Relaxed structures: Cu2NiWO6

In Cu2NiWO6, every Ni atom was replaced by Mg, Cr or Pt. Each began in the structure of Cu2NiWO6, and the atoms and the lattice relaxed within its symmetry.

Cu2PtWO6 (R-3), held on the lattice of Cu2NiWO6, relaxed in PBEsol (VASP) (doubtful):
{"group": "R-3", "cell": {"a": 5.048, "c": 13.8}, "sites": [["Cu", "6c", 0, 0, 0.2486], ["O", "18f", 0.0072, 0.3768, 0.249], ["Pt", "3a", 0, 0, 0], ["W", "3b", 0, 0, 0.5]]}
